Relaxed structures from a DFT study of interstitial Mg in Ge (Fd-3m)

They can include metastable forms, forms that only their symmetry keeps from distorting, and reference structures, such as a clean host or a free molecule. Many lattices were held, and may come from another functional.

A supercell with the defect (64 Ge and 1 Mg atoms, charge +2), relaxed in r2SCAN:
65
Lattice="0 0 11.3609 0 -11.3609 0 11.3609 0 0" pbc="T T T"
Ge 6.379 -10.668 0.728
Ge 3.56 -7.793 0.729
Ge 0.728 -4.96 0.729
Ge 6.373 -4.953 0.697
Ge 3.568 -2.147 0.698
Ge 9.212 -2.141 0.728
Ge 0.791 -10.732 0.791
Ge 9.15 -7.729 0.792
Ge 4.97 -9.231 2.13
Ge 2.137 -6.384 2.139
Ge 4.97 -3.551 2.138
Ge 10.65 -3.55 2.13
Ge 7.802 -0.718 2.138
Ge 10.651 -9.231 2.186
Ge 7.741 -6.321 2.199
Ge 2.199 -0.779 2.199
Ge 9.212 -10.668 3.561
Ge 3.567 -10.64 3.568
Ge 0.727 -7.793 3.562
Ge 6.372 -7.822 3.567
Ge 3.553 -4.967 3.554
Ge 9.241 -4.952 3.569
Ge 0.697 -2.147 3.567
Ge 6.387 -2.134 3.554
Ge 2.13 -9.231 4.971
Ge 7.811 -9.231 4.97
Ge 4.97 -6.383 4.97
Ge 10.65 -6.391 4.97
Ge 2.137 -3.55 4.97
Ge 7.803 -3.549 4.972
Ge 4.97 -0.718 4.971
Ge 10.651 -0.709 4.97
Ge 0.728 -10.668 6.38
Ge 6.373 -10.639 6.373
Ge 3.568 -7.822 6.373
Ge 9.213 -7.794 6.379
Ge 0.697 -4.953 6.373
Ge 6.387 -4.968 6.388
Ge 3.552 -2.133 6.388
Ge 9.243 -2.146 6.374
Ge 2.199 -6.321 7.741
Ge 7.742 -0.777 7.742
Ge 4.97 -9.231 7.811
Ge 10.651 -9.231 7.755
Ge 7.803 -6.384 7.804
Ge 4.97 -3.551 7.804
Ge 10.651 -3.55 7.812
Ge 2.137 -0.717 7.804
Ge 0.791 -7.729 9.149
Ge 3.561 -10.668 9.213
Ge 9.149 -10.731 9.151
Ge 6.379 -7.794 9.214
Ge 3.567 -4.953 9.243
Ge 9.213 -4.96 9.213
Ge 0.728 -2.141 9.214
Ge 6.373 -2.147 9.242
Ge 2.186 -9.23 10.651
Ge 7.755 -9.23 10.652
Mg 10.651 -9.229 10.651
Ge 4.97 -6.392 10.651
Ge 10.651 -6.334 10.651
Ge 2.129 -3.551 10.652
Ge 7.811 -3.55 10.65
Ge 10.65 -0.766 10.651
Ge 4.97 -0.709 10.651

A supercell with the defect (216 Ge and 1 Mg atoms, charge +2), relaxed in r2SCAN:
217
Lattice="0 0 17.0413 0 -17.0413 0 17.0413 0 0" pbc="T T T"
Ge 12.051 -16.35 0.73
Ge 6.398 -16.333 0.71
Ge 3.571 -13.472 0.729
Ge 9.222 -13.489 0.712
Ge 0.73 -10.629 0.731
Ge 6.394 -10.645 0.714
Ge 12.043 -10.624 0.697
Ge 3.557 -7.807 0.713
Ge 9.225 -7.805 0.709
Ge 14.909 -7.802 0.712
Ge 0.712 -4.978 0.71
Ge 6.396 -4.976 0.708
Ge 12.066 -4.974 0.713
Ge 3.576 -2.156 0.692
Ge 9.228 -2.136 0.713
Ge 14.892 -2.15 0.728
Ge 0.793 -16.415 0.791
Ge 14.824 -13.403 0.798
Ge 4.984 -14.912 2.134
Ge 10.635 -14.907 2.135
Ge 2.14 -12.06 2.141
Ge 7.808 -12.065 2.135
Ge 4.973 -9.225 2.133
Ge 10.635 -9.215 2.141
Ge 16.327 -9.215 2.136
Ge 2.132 -6.39 2.133
Ge 7.809 -6.388 2.135
Ge 13.486 -6.388 2.135
Ge 4.982 -3.561 2.138
Ge 10.647 -3.552 2.132
Ge 16.332 -3.563 2.133
Ge 7.811 -0.712 2.133
Ge 13.481 -0.718 2.141
Ge 16.33 -14.908 2.192
Ge 13.409 -11.989 2.212
Ge 2.206 -0.787 2.204
Ge 3.575 -16.319 3.573
Ge 9.226 -16.336 3.555
Ge 14.891 -16.349 3.57
Ge 0.73 -13.47 3.571
Ge 6.394 -13.487 3.555
Ge 12.043 -13.503 3.577
Ge 3.56 -10.641 3.559
Ge 9.225 -10.647 3.554
Ge 14.923 -10.623 3.578
Ge 0.714 -7.806 3.555
Ge 6.392 -7.808 3.552
Ge 12.067 -7.805 3.554
Ge 3.554 -4.975 3.551
Ge 9.23 -4.971 3.552
Ge 14.908 -4.974 3.555
Ge 0.697 -2.155 3.573
Ge 6.396 -2.133 3.552
Ge 12.063 -2.139 3.558
Ge 2.133 -14.912 4.984
Ge 7.809 -14.909 4.974
Ge 13.486 -14.907 4.986
Ge 4.973 -12.067 4.976
Ge 10.635 -12.06 4.986
Ge 16.327 -12.065 4.986
Ge 2.131 -9.226 4.975
Ge 7.807 -9.225 4.975
Ge 13.48 -9.214 4.986
Ge 4.971 -6.39 4.974
Ge 10.646 -6.386 4.975
Ge 16.33 -6.389 4.974
Ge 2.136 -3.561 4.982
Ge 7.811 -3.551 4.973
Ge 13.489 -3.552 4.975
Ge 4.982 -0.716 4.982
Ge 10.646 -0.711 4.975
Ge 16.332 -0.712 4.984
Ge 0.712 -16.333 6.396
Ge 6.396 -16.331 6.394
Ge 12.065 -16.335 6.394
Ge 3.557 -13.488 6.394
Ge 9.225 -13.491 6.396
Ge 14.909 -13.489 6.399
Ge 0.714 -10.645 6.395
Ge 6.392 -10.648 6.393
Ge 12.067 -10.647 6.396
Ge 3.553 -7.81 6.391
Ge 9.23 -7.809 6.391
Ge 14.913 -7.805 6.396
Ge 0.711 -4.976 6.394
Ge 6.392 -4.972 6.39
Ge 12.07 -4.971 6.392
Ge 3.555 -2.135 6.392
Ge 9.23 -2.133 6.391
Ge 14.908 -2.136 6.394
Ge 4.973 -14.91 7.811
Ge 10.647 -14.91 7.812
Ge 16.33 -14.91 7.811
Ge 2.133 -12.067 7.81
Ge 7.809 -12.066 7.813
Ge 13.486 -12.065 7.813
Ge 4.971 -9.227 7.811
Ge 10.646 -9.226 7.814
Ge 16.33 -9.227 7.812
Ge 2.132 -6.39 7.811
Ge 7.809 -6.389 7.811
Ge 13.487 -6.388 7.812
Ge 4.973 -3.553 7.811
Ge 10.647 -3.552 7.81
Ge 16.331 -3.552 7.81
Ge 2.134 -0.713 7.81
Ge 7.81 -0.712 7.81
Ge 13.487 -0.712 7.81
Ge 3.558 -16.338 9.224
Ge 9.227 -16.332 9.224
Ge 14.911 -16.334 9.223
Ge 0.712 -13.49 9.222
Ge 6.396 -13.493 9.225
Ge 12.066 -13.488 9.226
Ge 3.554 -10.649 9.226
Ge 9.23 -10.649 9.23
Ge 14.907 -10.646 9.227
Ge 0.711 -7.807 9.225
Ge 6.392 -7.811 9.229
Ge 12.069 -7.809 9.229
Ge 3.555 -4.974 9.226
Ge 9.231 -4.972 9.228
Ge 14.913 -4.976 9.225
Ge 0.717 -2.138 9.224
Ge 6.394 -2.135 9.226
Ge 12.069 -2.134 9.225
Ge 2.134 -14.911 10.635
Ge 7.811 -14.911 10.648
Ge 13.487 -14.912 10.638
Ge 4.982 -12.063 10.64
Ge 10.647 -12.068 10.649
Ge 16.332 -12.068 10.638
Ge 2.136 -9.219 10.64
Ge 7.811 -9.227 10.649
Ge 13.488 -9.226 10.649
Ge 4.972 -6.39 10.648
Ge 10.647 -6.391 10.649
Ge 16.331 -6.391 10.648
Ge 2.133 -3.555 10.646
Ge 7.809 -3.553 10.648
Ge 13.483 -3.562 10.639
Ge 4.975 -0.712 10.645
Ge 10.638 -0.717 10.639
Ge 16.331 -0.714 10.636
Ge 0.733 -16.354 12.048
Ge 12.047 -16.319 12.045
Ge 3.576 -13.508 12.044
Ge 0.697 -10.628 12.046
Ge 14.928 -2.156 12.044
Ge 6.397 -16.338 12.063
Ge 9.227 -13.488 12.065
Ge 14.892 -13.473 12.051
Ge 6.395 -10.649 12.067
Ge 12.063 -10.642 12.062
Ge 3.555 -7.809 12.066
Ge 9.23 -7.81 12.068
Ge 14.908 -7.807 12.065
Ge 0.717 -4.977 12.063
Ge 6.394 -4.975 12.066
Ge 12.069 -4.975 12.067
Ge 3.563 -2.143 12.058
Ge 9.228 -2.135 12.066
Ge 16.333 -14.913 13.429
Ge 2.206 -11.997 13.414
Ge 13.417 -0.786 13.414
Ge 4.986 -14.911 13.487
Ge 10.637 -14.912 13.489
Ge 7.811 -12.067 13.488
Ge 13.481 -12.06 13.483
Ge 4.982 -9.219 13.485
Ge 10.646 -9.226 13.49
Ge 16.332 -9.217 13.489
Ge 2.134 -6.391 13.487
Ge 7.81 -6.391 13.489
Ge 13.487 -6.391 13.489
Ge 4.975 -3.555 13.488
Ge 10.639 -3.562 13.484
Ge 16.331 -3.565 13.487
Ge 2.143 -0.722 13.478
Ge 7.811 -0.713 13.487
Ge 14.829 -16.414 14.828
Ge 0.793 -13.41 14.828
Ge 3.573 -16.354 14.888
Ge 9.224 -16.334 14.908
Ge 6.398 -13.49 14.908
Ge 12.051 -13.471 14.892
Ge 3.575 -10.627 14.923
Ge 9.227 -10.646 14.906
Ge 14.891 -10.631 14.893
Ge 0.712 -7.804 14.909
Ge 6.397 -7.807 14.91
Ge 12.065 -7.807 14.907
Ge 3.558 -4.977 14.904
Ge 9.227 -4.976 14.91
Ge 14.91 -4.978 14.908
Ge 0.733 -2.152 14.888
Ge 12.047 -2.155 14.923
Ge 6.397 -2.138 14.904
Ge 2.192 -14.913 16.329
Ge 7.81 -14.91 16.332
Ge 13.43 -14.909 16.334
Mg 16.329 -14.909 16.334
Ge 4.984 -12.067 16.33
Ge 10.635 -12.066 16.335
Ge 16.33 -12.009 16.334
Ge 2.133 -9.216 16.33
Ge 7.809 -9.227 16.333
Ge 13.485 -9.215 16.336
Ge 4.973 -6.39 16.332
Ge 10.647 -6.389 16.333
Ge 16.33 -6.39 16.332
Ge 2.134 -3.565 16.331
Ge 7.811 -3.553 16.331
Ge 13.487 -3.563 16.33
Ge 16.333 -0.772 16.329
Ge 4.986 -0.714 16.332
Ge 10.637 -0.712 16.33

A supercell with the defect (64 Ge and 1 Mg atoms, charge +2), relaxed in HSE06 with r2SCAN's correction to the forces for the k-mesh:
65
Lattice="0 0 11.3504 0 -11.3504 0 11.3504 0 0" pbc="T T T"
Ge 6.375 -10.659 0.725
Ge 3.558 -7.786 0.726
Ge 0.728 -4.957 0.726
Ge 6.368 -4.949 0.695
Ge 3.565 -2.146 0.696
Ge 9.206 -2.139 0.726
Ge 0.792 -10.723 0.789
Ge 9.141 -7.723 0.79
Ge 4.965 -9.221 2.127
Ge 2.135 -6.375 2.137
Ge 4.965 -3.545 2.135
Ge 10.64 -3.546 2.127
Ge 7.795 -0.716 2.135
Ge 10.64 -9.221 2.181
Ge 7.731 -6.312 2.2
Ge 2.198 -0.779 2.2
Ge 3.551 -4.962 3.549
Ge 6.382 -2.131 3.549
Ge 9.206 -10.659 3.555
Ge 3.565 -10.629 3.564
Ge 0.727 -7.786 3.555
Ge 6.368 -7.817 3.563
Ge 9.234 -4.948 3.564
Ge 0.697 -2.146 3.564
Ge 2.125 -9.221 4.966
Ge 7.804 -9.221 4.966
Ge 4.965 -6.376 4.966
Ge 10.64 -6.385 4.966
Ge 2.135 -3.545 4.966
Ge 7.794 -3.545 4.967
Ge 4.965 -0.716 4.967
Ge 10.639 -0.707 4.966
Ge 0.727 -10.658 6.373
Ge 6.367 -10.629 6.366
Ge 3.565 -7.816 6.366
Ge 9.205 -7.787 6.373
Ge 6.382 -4.963 6.38
Ge 0.697 -4.948 6.365
Ge 3.55 -2.131 6.381
Ge 9.235 -2.146 6.366
Ge 2.197 -6.312 7.733
Ge 7.732 -0.777 7.734
Ge 4.964 -9.221 7.805
Ge 10.64 -9.221 7.751
Ge 7.795 -6.376 7.796
Ge 4.965 -3.546 7.796
Ge 10.64 -3.546 7.805
Ge 2.134 -0.715 7.797
Ge 9.142 -10.723 9.14
Ge 0.792 -7.723 9.139
Ge 3.557 -10.658 9.204
Ge 6.376 -7.787 9.203
Ge 9.206 -4.957 9.203
Ge 3.565 -4.949 9.233
Ge 0.727 -2.138 9.204
Ge 6.368 -2.146 9.233
Ge 2.18 -9.22 10.642
Ge 7.75 -9.221 10.641
Mg 10.641 -9.221 10.641
Ge 4.965 -6.385 10.641
Ge 10.64 -6.331 10.642
Ge 2.125 -3.546 10.641
Ge 7.804 -3.546 10.641
Ge 10.64 -0.761 10.642
Ge 4.964 -0.707 10.641

A supercell with the defect (64 Ge and 1 Mg atoms, charge +2), relaxed in PBEsol with r2SCAN's correction to the forces for the k-mesh:
65
Lattice="0 0 11.4023 0 -11.4023 0 11.4023 0 0" pbc="T T T"
Ge 6.406 -10.707 0.728
Ge 3.573 -7.822 0.729
Ge 0.73 -4.98 0.729
Ge 6.396 -4.97 0.696
Ge 3.583 -2.158 0.695
Ge 9.248 -2.147 0.729
Ge 0.8 -10.775 0.798
Ge 9.179 -7.754 0.797
Ge 4.987 -9.264 2.135
Ge 2.144 -6.404 2.147
Ge 4.988 -3.562 2.145
Ge 10.689 -3.562 2.136
Ge 7.83 -0.719 2.146
Ge 10.689 -9.263 2.187
Ge 7.761 -6.335 2.215
Ge 2.215 -0.789 2.214
Ge 3.583 -10.676 3.581
Ge 9.248 -10.707 3.57
Ge 6.396 -7.855 3.58
Ge 0.729 -7.823 3.571
Ge 3.568 -4.985 3.565
Ge 9.28 -4.97 3.581
Ge 0.699 -2.157 3.581
Ge 6.411 -2.141 3.565
Ge 2.132 -9.264 4.989
Ge 7.841 -9.263 4.989
Ge 4.987 -6.405 4.989
Ge 10.688 -6.416 4.99
Ge 2.145 -3.561 4.989
Ge 7.829 -3.561 4.989
Ge 4.987 -0.719 4.989
Ge 10.689 -0.707 4.988
Ge 0.729 -10.706 6.405
Ge 6.396 -10.676 6.393
Ge 3.583 -7.856 6.392
Ge 9.247 -7.823 6.404
Ge 0.699 -4.97 6.393
Ge 6.411 -4.985 6.41
Ge 9.281 -2.158 6.393
Ge 3.567 -2.141 6.411
Ge 4.987 -9.264 7.843
Ge 10.688 -9.262 7.792
Ge 7.83 -6.404 7.832
Ge 2.214 -6.337 7.762
Ge 4.987 -3.562 7.832
Ge 10.689 -3.562 7.843
Ge 7.763 -0.788 7.762
Ge 2.143 -0.718 7.833
Ge 9.18 -10.776 9.178
Ge 3.571 -10.706 9.247
Ge 0.8 -7.752 9.178
Ge 6.406 -7.823 9.245
Ge 9.248 -4.981 9.246
Ge 0.729 -2.146 9.247
Ge 3.582 -4.97 9.278
Ge 6.396 -2.157 9.277
Ge 2.186 -9.261 10.691
Ge 7.789 -9.263 10.689
Mg 10.691 -9.264 10.688
Ge 4.987 -6.416 10.689
Ge 10.689 -6.363 10.69
Ge 2.132 -3.562 10.689
Ge 7.842 -3.562 10.689
Ge 10.688 -0.76 10.692
Ge 4.987 -0.707 10.689
